Relaxed structures: NiCu2Al3

One point defect at a time was put into NiCu2Al3: Al vacancy (site 4 of 4); Ni vacancy; Cu-on-Ni antisite. The perfect cell has 24 atoms. Its lattice was held, and the atoms relaxed.

NiCu2Al3 (P2/m), relaxed in PBE:
{"group": "P2/m", "cell": {"a": 5.113, "b": 4.152, "c": 7.263, "beta": 90.82}, "sites": [["Al", "1a", 0, 0, 0], ["Al", "1f", 0, 0.5, 0.5], ["Al", "2m", 0.3285, 0, 0.6718], ["Al", "2n", 0.3288, 0.5, 0.1608], ["Cu", "1d", 0.5, 0, 0], ["Cu", "1h", 0.5, 0.5, 0.5], ["Cu", "2m", 0.1691, 0, 0.3339], ["Ni", "2n", 0.1675, 0.5, 0.8305]]}

A neutral Al vacancy (site 4 of 4) in NiCu2Al3 (P2/m), 24-atom cell, relaxed in PBE:
23
Lattice="-5.1125 4.1517 -0.0366 5.1125 4.1517 0.0366 -0.0517 4.1517 -7.2624" pbc="T T T"
Cu 2.581 8.195 -7.163
Al -0.022 8.348 -7.244
Cu -2.532 8.411 -7.2
Al -0.022 12.411 -7.244
Al -1.744 6.228 -6.086
Ni 0.742 6.228 -6.048
Ni 0.826 10.379 -6.007
Cu -0.983 4.027 -4.913
Al 1.589 4.161 -4.872
Al 1.589 8.294 -4.872
Cu -0.983 8.428 -4.913
Al -0.043 6.228 -3.69
Cu 2.551 6.228 -3.747
Al -0.026 2.076 -3.624
Cu -2.598 6.228 -3.618
Al -1.704 4.124 -2.388
Cu 0.837 4.164 -2.397
Al 3.408 4.179 -2.351
Cu 0.837 8.291 -2.397
Ni -0.807 6.228 -1.322
Ni -0.819 2.076 -1.197
Al 1.705 2.076 -1.115
Al 1.728 6.228 -1.12

A neutral Ni vacancy in NiCu2Al3 (P2/m), 24-atom cell, relaxed in PBE:
23
Lattice="-5.1125 4.1517 -0.0366 5.1125 4.1517 0.0366 -0.0517 4.1517 -7.2624" pbc="T T T"
Al -0.03 4.167 -7.257
Cu -2.59 8.295 -7.265
Al -0.03 8.288 -7.257
Cu 2.523 8.312 -7.228
Al -1.666 6.228 -6.09
Al -1.732 10.379 -6.115
Ni 0.825 10.379 -6.021
Cu -0.916 4.143 -4.853
Al 1.618 4.189 -4.885
Cu -0.916 8.313 -4.853
Al 1.618 8.267 -4.885
Al -0.027 6.228 -3.671
Al -0.026 2.076 -3.627
Cu -2.601 6.228 -3.649
Cu 2.529 6.228 -3.637
Al 3.409 4.147 -2.358
Al -1.703 4.156 -2.394
Cu 0.843 4.155 -2.424
Cu 0.843 8.3 -2.424
Ni -0.868 2.076 -1.214
Ni -0.858 6.228 -1.246
Al 1.669 6.228 -1.158
Al 1.658 2.076 -1.102

A neutral Cu-on-Ni antisite in NiCu2Al3 (P2/m), 24-atom cell, relaxed in PBE:
24
Lattice="-5.1125 4.1517 -0.0366 5.1125 4.1517 0.0366 -0.0517 4.1517 -7.2624" pbc="T T T"
Cu -2.616 8.316 -7.276
Cu 2.497 8.291 -7.239
Al -1.76 6.228 -6.116
Al -1.697 10.379 -6.096
Cu 0.803 6.228 -6.043
Ni 0.813 10.379 -6.021
Al -3.457 8.277 -4.885
Cu -0.895 4.158 -4.845
Cu -0.895 8.297 -4.845
Al 1.656 8.33 -4.848
Cu -2.566 6.228 -3.655
Al -0.029 2.076 -3.626
Al -0.037 6.228 -3.596
Cu 2.522 6.228 -3.616
Al -1.696 4.141 -2.393
Cu 0.849 4.156 -2.421
Al 3.417 4.162 -2.356
Cu 0.849 8.299 -2.421
Ni -0.845 2.076 -1.221
Al 1.689 2.076 -1.201
Ni -0.881 6.228 -1.234
Al 1.68 6.228 -1.155
Al -0.012 4.183 -0.02
Al -0.012 8.272 -0.02
